Computed properties of Hf2SnVSe8 (P3m1)

Hf2SnVSe8 was modelled from Ti2SnPtS8 (P3m1; itself made from SnS2 by substitution) by replacing Ti by Hf, then replacing S by Se, then replacing Pt by V.

Structure relaxed by r2SCAN+rVV10 in our DFT code. Also run on that structure: PBEsol+SOC (VASP). Relaxed separately: rVV10 (our DFT code).

Computing times, on virtual CPUs of a shared AMD EPYC server
Method | k-points | One run
r2SCAN+rVV10 (our DFT code) | 10×10×2 | 2.4 min on 4 CPUs
r2SCAN+rVV10 (VASP) | 10×10×2 | not given
rVV10 (our DFT code) | 10×10×2 | 2.2 min on 2 CPUs
PBEsol+SOC (VASP) | 10×10×2 | not given
MS1 (VASP) | 10×10×2 | not given
r2SCAN (VASP) | 10×10×2 | not given
HSE06 (our DFT code) | 10×10×2 | 4.1 min on 16 CPUs
PBEsol+DMFT (w2dynamics) | 10×10×2 | not given
One run is the wall time to compute the 12-atom cell from scratch, at fixed geometry with those k-points, plus any analysis of its bands, orbitals and charges, which differs between methods. DMFT's k-points and times are for primitive cells, which can have fewer atoms, and one run covers its bands and all the iterations of its loop.

A machine-learned potential finds that this structure, once disturbed, distorts and gains at least 10 meV per atom. r2SCAN+rVV10 tends to overstate a metal's moments. The density of states is a broadened average over interpolated bands, and can be 20% or more from the value at the Fermi level itself. Bulk Hf2SnVSe8 was computed with parallel spins. At its relaxed geometry under rVV10, the lower of two antiparallel starts ends within 15 meV per magnetic atom, so the true order is left open.

data_Hf2SnVSe8
_symmetry_space_group_name_H-M 'P3m1'
_symmetry_Int_Tables_number 156
_cell_length_a 3.718
_cell_length_b 3.718
_cell_length_c 24.403
_cell_angle_alpha 90
_cell_angle_beta 90
_cell_angle_gamma 120
loop_
_atom_site_label
_atom_site_fract_x
_atom_site_fract_y
_atom_site_fract_z
Se1 0.3333 0.6667 0.0706
Se2 0.6667 0.3333 0.1924
Se3 0.3333 0.6667 0.3067
Se4 0.6667 0.3333 0.4271
Se5 0.3333 0.6667 0.5591
Se6 0.6667 0.3333 0.6868
Se7 0.3333 0.6667 0.8157
Se8 0.6667 0.3333 0.9417
Hf1 0 0 0.0061
Hf2 0 0 0.7512
Sn1 0 0 0.4931
V1 0 0 0.2496

Property | r2SCAN+rVV10 | rVV10 | PBEsol+SOC
Formation energy (eV/atom) | −1.059 | −0.835 | n/a
Spin moment per atom (μB) | 0.09 | 0.09 | 0.09
Volume per atom (Å³) | 24.35 | 24.94 | n/a
Density of states within 0.4 eV of E_F (states/eV per atom) | 0.24 | 0.34 | 0.32

It has no band gap in r2SCAN+rVV10, and the states at the Fermi level are mainly V d and Se p. Dynamical mean-field theory (PBEsol+DMFT in w2dynamics; U = 4.9 eV and J = 0.64 eV on V d; a static U of 3 eV on Se p) describes the paramagnet at 600 K. Such results depend on U and J, and some true Mott insulators stay metals. The paramagnet is a metal whose quasiparticles are damped, so its mass enhancement is rough. It has a mass enhancement of 2.1 and unscreened d moments of up to 1.2 μB.